Relaxed structures: Ba2BiTaO6

Biaxial strain was applied to Ba2BiTaO6 in the (0001) plane. Positive strain is tensile. The atoms and the rest of the lattice relaxed, so that the only stress is the imposed one.

Ba2BiTaO6 (R-3), -1% biaxial strain in the (0001) plane, relaxed in PBEsol (VASP):
{"group": "R-3", "cell": {"a": 6.027, "c": 14.807}, "sites": [["Ba", "6c", 0, 0, 0.2504], ["Bi", "3a", 0, 0, 0], ["O", "18f", 0.0277, 0.4599, 0.244], ["Ta", "3b", 0, 0, 0.5]]}

Ba2BiTaO6 (R-3), +1% biaxial strain in the (0001) plane, relaxed in PBEsol (VASP):
{"group": "R-3", "cell": {"a": 6.149, "c": 14.508}, "sites": [["Ba", "6c", 0, 0, 0.2522], ["Bi", "3a", 0, 0, 0], ["O", "18f", 0.0321, 0.4599, 0.2456], ["Ta", "3b", 0, 0, 0.5]]}

Ba2BiTaO6 (R-3), +2% biaxial strain in the (0001) plane, relaxed in PBEsol (VASP) (doubtful):
{"group": "R-3", "cell": {"a": 6.21, "c": 14.387}, "sites": [["Ba", "6c", 0, 0, 0.2528], ["Bi", "3a", 0, 0, 0], ["O", "18f", 0.034, 0.4607, 0.2463], ["Ta", "3b", 0, 0, 0.5]]}

Ba2BiTaO6 (R-3), +2% biaxial strain in the (0001) plane, other dimensions held, relaxed in PBEsol (VASP):
{"group": "R-3", "cell": {"a": 6.21, "c": 14.648}, "sites": [["Ba", "6c", 0, 0, 0.253], ["Bi", "3a", 0, 0, 0], ["O", "18f", 0.0332, 0.4629, 0.2455], ["Ta", "3b", 0, 0, 0.5]]}
